Relaxed structures: Nb3Cu

One point defect at a time was put into Nb3Cu: Nb vacancy (next to 5 Cu and 4 Nb); O interstitial. The perfect cell has 32 atoms. Its lattice was held, and the atoms relaxed.

Nb3Cu (P4/nmm), relaxed in r2SCAN+rVV10:
{"group": "P4/nmm", "origin": 2, "cell": {"a": 3.271, "c": 12.261}, "sites": [["Cu", "2c", 0.25, 0.25, 0.5495], ["Nb", "2c", 0.25, 0.25, 0.0711], ["Nb", "2c", 0.25, 0.25, 0.3319], ["Nb", "2c", 0.25, 0.25, 0.7971]]}

A neutral Nb vacancy (next to 5 Cu and 4 Nb) in Nb3Cu (P4/nmm), 32-atom cell, relaxed in r2SCAN:
{"group": "I4mm", "cell": {"a": 6.563, "c": 24.587}, "sites": [["Cu", "2a", 0, 0, 0.2719], ["Cu", "2a", 0, 0, 0.7741], ["Cu", "4b", 0, 0.5, 0.2752], ["Cu", "8c", 0.2447, 0.2447, 0.2238], ["Nb", "2a", 0, 0, 0.0339], ["Nb", "2a", 0, 0, 0.3982], ["Nb", "2a", 0, 0, 0.5331], ["Nb", "2a", 0, 0, 0.6648], ["Nb", "2a", 0, 0, 0.898], ["Nb", "4b", 0, 0.5, 0.0383], ["Nb", "4b", 0, 0.5, 0.1674], ["Nb", "4b", 0, 0.5, 0.399], ["Nb", "8c", 0.2487, 0.2487, 0.1025], ["Nb", "8c", 0.2492, 0.2492, 0.4651], ["Nb", "8c", 0.2493, 0.2493, 0.3338]]}

A neutral Nb vacancy (next to 5 Cu and 4 Nb) in Nb3Cu (P4/nmm), 32-atom cell, relaxed in PBEsol:
{"group": "I4mm", "cell": {"a": 6.507, "c": 24.386}, "sites": [["Cu", "2a", 0, 0, 0.2728], ["Cu", "2a", 0, 0, 0.7741], ["Cu", "4b", 0, 0.5, 0.2751], ["Cu", "8c", 0.2425, 0.2425, 0.2235], ["Nb", "2a", 0, 0, 0.0338], ["Nb", "2a", 0, 0, 0.3984], ["Nb", "2a", 0, 0, 0.5336], ["Nb", "2a", 0, 0, 0.6652], ["Nb", "2a", 0, 0, 0.8983], ["Nb", "4b", 0, 0.5, 0.038], ["Nb", "4b", 0, 0.5, 0.1668], ["Nb", "4b", 0, 0.5, 0.3993], ["Nb", "8c", 0.2486, 0.2486, 0.1023], ["Nb", "8c", 0.2492, 0.2492, 0.4652], ["Nb", "8c", 0.2495, 0.2495, 0.334]]}

A neutral Nb vacancy (next to 5 Cu and 4 Nb) in Nb3Cu (P4/nmm), 32-atom cell, relaxed in r2SCAN+rVV10:
{"group": "I4mm", "cell": {"a": 6.543, "c": 24.521}, "sites": [["Cu", "2a", 0, 0, 0.2717], ["Cu", "2a", 0, 0, 0.774], ["Cu", "4b", 0, 0.5, 0.2751], ["Cu", "8c", 0.2439, 0.2439, 0.2238], ["Nb", "2a", 0, 0, 0.0339], ["Nb", "2a", 0, 0, 0.3982], ["Nb", "2a", 0, 0, 0.5333], ["Nb", "2a", 0, 0, 0.6651], ["Nb", "2a", 0, 0, 0.898], ["Nb", "4b", 0, 0.5, 0.0383], ["Nb", "4b", 0, 0.5, 0.1676], ["Nb", "4b", 0, 0.5, 0.399], ["Nb", "8c", 0.2483, 0.2483, 0.1026], ["Nb", "8c", 0.2492, 0.2492, 0.4651], ["Nb", "8c", 0.2492, 0.2492, 0.3336]]}

A neutral O interstitial in Nb3Cu (P4/nmm), 32-atom cell, relaxed in r2SCAN:
{"group": "Imm2", "cell": {"a": 6.563, "b": 6.563, "c": 24.587}, "sites": [["Cu", "4c", 0.2485, 0.5, 0.2238], ["Cu", "4c", 0.2488, 0, 0.2242], ["Cu", "4d", 0, 0.2503, 0.2733], ["Cu", "4d", 0, 0.2508, 0.7746], ["Nb", "4c", 0.2045, 0, 0.4648], ["Nb", "4c", 0.2479, 0, 0.3321], ["Nb", "4c", 0.2481, 0, 0.1014], ["Nb", "4c", 0.2483, 0.5, 0.4633], ["Nb", "4c", 0.2488, 0, 0.8318], ["Nb", "4c", 0.2498, 0, 0.6011], ["Nb", "4d", 0, 0.2499, 0.1647], ["Nb", "4d", 0, 0.2502, 0.6663], ["Nb", "4d", 0, 0.2512, 0.8998], ["Nb", "4d", 0, 0.2514, 0.0342], ["Nb", "4d", 0, 0.2553, 0.3947], ["Nb", "4d", 0, 0.2571, 0.5365], ["O", "2b", 0, 0.5, 0.9667]]}

A neutral O interstitial in Nb3Cu (P4/nmm), 32-atom cell, relaxed in PBEsol:
{"group": "Imm2", "cell": {"a": 6.507, "b": 6.507, "c": 24.386}, "sites": [["Cu", "4c", 0.2486, 0.5, 0.2237], ["Cu", "4c", 0.249, 0, 0.2242], ["Cu", "4d", 0, 0.2499, 0.2733], ["Cu", "4d", 0, 0.2508, 0.7746], ["Nb", "4c", 0.2042, 0, 0.4647], ["Nb", "4c", 0.2483, 0, 0.1011], ["Nb", "4c", 0.2484, 0.5, 0.4634], ["Nb", "4c", 0.2484, 0, 0.3325], ["Nb", "4c", 0.2489, 0, 0.8321], ["Nb", "4c", 0.2495, 0, 0.6009], ["Nb", "4d", 0, 0.2501, 0.1644], ["Nb", "4d", 0, 0.2501, 0.6659], ["Nb", "4d", 0, 0.2509, 0.9], ["Nb", "4d", 0, 0.2513, 0.0343], ["Nb", "4d", 0, 0.2559, 0.3948], ["Nb", "4d", 0, 0.2576, 0.5365], ["O", "2b", 0, 0.5, 0.9671]]}

A neutral O interstitial in Nb3Cu (P4/nmm), 32-atom cell, relaxed in r2SCAN+rVV10:
{"group": "Imm2", "cell": {"a": 6.543, "b": 6.543, "c": 24.521}, "sites": [["Cu", "4c", 0.2486, 0.5, 0.2238], ["Cu", "4c", 0.2487, 0, 0.2243], ["Cu", "4d", 0, 0.2503, 0.2732], ["Cu", "4d", 0, 0.2509, 0.7745], ["Nb", "4c", 0.2042, 0, 0.4648], ["Nb", "4c", 0.248, 0, 0.332], ["Nb", "4c", 0.2481, 0, 0.1014], ["Nb", "4c", 0.2483, 0.5, 0.4633], ["Nb", "4c", 0.2488, 0, 0.8316], ["Nb", "4c", 0.2497, 0, 0.6011], ["Nb", "4d", 0, 0.25, 0.1648], ["Nb", "4d", 0, 0.2502, 0.6665], ["Nb", "4d", 0, 0.2513, 0.8998], ["Nb", "4d", 0, 0.2514, 0.0342], ["Nb", "4d", 0, 0.2555, 0.3947], ["Nb", "4d", 0, 0.2573, 0.5365], ["O", "2b", 0, 0.5, 0.9666]]}
